Zr2TiSiO8 (Imm2)

Zr2TiSiO8 was derived from Zr2TiGeO8 (Imm2; itself made from TiO2 by substitution) by replacing Ge by Si.

Method
HSE06: hybrid DFT (VASP), gave the structure
r2SCAN: meta-GGA DFT (VASP), relaxed for itself
LDA+U: local-orbital DFT (SIESTA; U = 2.5 eV on Ti 3d), at the HSE06 geometry

Computing times, on virtual CPUs of a shared Intel Xeon server
Method | k-points | One run
HSE06 (VASP) | 3×3×3 | not given
r2SCAN (VASP) | 5×5×5 | not given
LDA+U (SIESTA) | 5×5×5 | 1.8 min on 4 CPUs
revTPSS (VASP) | 5×5×5 | not given
TM (VASP) | 5×5×5 | not given
PBEsol0 (VASP) | 3×3×3 | not given
HSE06+BSE (VASP) | 5×5×5 | not given
One run is the wall time to compute the 12-atom cell from scratch, at fixed geometry with those k-points, plus any analysis of its bands, orbitals and charges, which differs between methods. Semilocal runs correct the energies, forces and stresses of HSE06 (VASP) for a coarse k-mesh, and a single run's time leaves them out. The time of a method with +BSE in its name includes its semilocal bands and screening, but not the run whose gap it borrows.

A machine-learned potential finds that this structure, once disturbed, distorts and gains at least 17 meV per atom. The HSE06 k-mesh is coarse, which can put its gap about 0.05 eV off.

Structure
{"space_group": "Imm2 (No. 44)", "abc_angstrom": [6.487, 6.581, 6.097], "angles": [90, 90, 90], "sites": [["O", "4d", 0, 0.3066, 0.2327], ["O", "4c", 0.1862, 0, 0.5347], ["O", "4d", 0, 0.2966, 0.7635], ["O", "4c", 0.1844, 0, 0.9636], ["Ti", "2b", 0, 0.5, 0.0045], ["Si", "2a", 0, 0, 0.7531], ["Zr", "2a", 0, 0, 0.2515], ["Zr", "2b", 0.5, 0, 0.0018]]}

Stability
At 0 K, PBEsol in the program VASP finds it unstable, with imaginary vibration at the zone centre (down to 62i cm⁻¹).

Properties
Property | Method and value
Band gap (eV) | HSE06 gives 4.00, r2SCAN gives 2.77, LDA+U gives 2.38
Formation energy (eV/atom) | HSE06 gives −3.203, r2SCAN gives −3.334
Volume per atom (Å³) | HSE06 gives 10.85, r2SCAN gives 10.94
Harmonic-mean hole mass (m_e) | r2SCAN gives 1.76

In HSE06 the gap is direct; the valence edge is mainly O p; the conduction edge is mainly Ti d and Zr d. Excitons were added by the Bethe-Salpeter equation (HSE06+BSE, in VASP), on r2SCAN bands moved rigidly to the gap of HSE06. In tests, such excitons' binding energies lay 10 to 90% above those of published calculations. The ions are held still. In a polar crystal their screening weakens the real binding, at times severalfold if it is well under 1 eV. The equation's k-mesh and limited bands can put its refractive index 5% off, or 10% near the absorption edge. HSE06's gap is often 1 to 3 eV too narrow in a wide-gap crystal, and about 1 eV in a thin film, which puts the excitons too low by as much, and an index up to 15% too high. In HSE06+BSE, the lowest direct exciton's binding energy is 0.57 eV and the mean refractive index at 589 nm is 2.27. The binding energy counts from the smallest direct gap, and that exciton is dark or weak.